Relaxed structures: V2O5

In V2O5 at 1.5 GPa, every O atom was replaced by S or Se. Each began in the structure of V2O5, and the atoms and the lattice relaxed at 1.5 GPa within its symmetry.

V2O5 (I4/mmm), at 1.5 GPa, relaxed in PBE (GPAW):
{"group": "I4/mmm", "cell": {"a": 4.982, "c": 8.763}, "sites": [["O", "2a", 0, 0, 0], ["O", "8f", 0.25, 0.25, 0.25], ["V", "4e", 0, 0, 0.2002]]}

V2S5 (I4/mmm), at 1.5 GPa, relaxed in PBE (GPAW):
{"group": "I4/mmm", "cell": {"a": 6.127, "c": 10.684}, "sites": [["S", "2a", 0, 0, 0], ["S", "8f", 0.25, 0.25, 0.25], ["V", "4e", 0, 0, 0.1999]]}

V2Se5 (I4/mmm), at 1.5 GPa, relaxed in PBE (GPAW):
{"group": "I4/mmm", "cell": {"a": 6.461, "c": 11.3}, "sites": [["Se", "2a", 0, 0, 0], ["Se", "8f", 0.25, 0.25, 0.25], ["V", "4e", 0, 0, 0.1994]]}
